Relaxed structures: ZnGeO3

In ZnGeO3, a fraction x of the Ge atoms was replaced by Hf. Every composition used one cell of 10 atoms with 2 of these sites, and the atoms and the lattice relaxed.

ZnGeO3 (R-3), relaxed in PBEsol (VASP):
{"group": "R-3", "cell": {"a": 4.987, "c": 13.846}, "sites": [["Ge", "6c", 0, 0, 0.344], ["O", "18f", 0.016, 0.3771, 0.9231], ["Zn", "6c", 0, 0, 0.1323]]}

ZnGeO3 (R-3), relaxed in rMS-RPBEl (VASP):
{"group": "R-3", "cell": {"a": 5.018, "c": 14.057}, "sites": [["Ge", "6c", 0, 0, 0.3437], ["O", "18f", 0.0144, 0.3778, 0.9241], ["Zn", "6c", 0, 0, 0.1309]]}

Zn2HfGeO6 (R3), relaxed in PBEsol (VASP):
{"group": "R3", "cell": {"a": 5.169, "c": 13.798}, "sites": [["Ge", "3a", 0, 0, 0.3485], ["Hf", "3a", 0, 0, 0.6461], ["O", "9b", 0.0373, 0.3365, 0.4137], ["O", "9b", 0.0451, 0.6697, 0.9221], ["Zn", "3a", 0, 0, 0.1344], ["Zn", "3a", 0, 0, 0.8638]]}

Zn2HfGeO6 (R3), relaxed in r2SCAN (GPAW):
{"group": "R3", "cell": {"a": 5.171, "c": 13.814}, "sites": [["Ge", "3a", 0, 0, 0.6521], ["Hf", "3a", 0, 0, 0.3539], ["O", "9b", 0.0004, 0.369, 0.9196], ["O", "9b", 0.0056, 0.7136, 0.7444], ["Zn", "3a", 0, 0, 0.1355], ["Zn", "3a", 0, 0, 0.8666]]}

Zn2HfGeO6 (R3), relaxed in rMS-RPBEl (VASP):
{"group": "R3", "cell": {"a": 5.211, "c": 14.037}, "sites": [["Ge", "3a", 0, 0, 0.3476], ["Hf", "3a", 0, 0, 0.648], ["O", "9b", 0.0008, 0.7101, 0.2555], ["O", "9b", 0.0363, 0.3335, 0.4121], ["Zn", "3a", 0, 0, 0.1346], ["Zn", "3a", 0, 0, 0.867]]}

Zn2HfGeO6 (R3), relaxed in HSE06 (VASP):
{"group": "R3", "cell": {"a": 5.164, "c": 13.897}, "sites": [["Ge", "3a", 0, 0, 0.3476], ["Hf", "3a", 0, 0, 0.6473], ["O", "9b", 0.0371, 0.3336, 0.4125], ["O", "9b", 0.0449, 0.6687, 0.9229], ["Zn", "3a", 0, 0, 0.1348], ["Zn", "3a", 0, 0, 0.8641]]}

ZnHfO3 (R-3), relaxed in PBEsol (VASP):
{"group": "R-3", "cell": {"a": 5.321, "c": 13.959}, "sites": [["Hf", "6c", 0, 0, 0.3534], ["O", "18f", 0.0066, 0.701, 0.2524], ["Zn", "6c", 0, 0, 0.1372]]}

ZnHfO3 (R-3), relaxed in rMS-RPBEl (VASP):
{"group": "R-3", "cell": {"a": 5.37, "c": 14.198}, "sites": [["Hf", "6c", 0, 0, 0.3528], ["O", "18f", 0.0093, 0.3076, 0.2531], ["Zn", "6c", 0, 0, 0.1367]]}

ZnHfO3 (R-3), relaxed in HSE06 (VASP):
{"group": "R-3", "cell": {"a": 5.331, "c": 14.079}, "sites": [["Hf", "6c", 0, 0, 0.3528], ["O", "18f", 0.0085, 0.702, 0.2531], ["Zn", "6c", 0, 0, 0.1373]]}
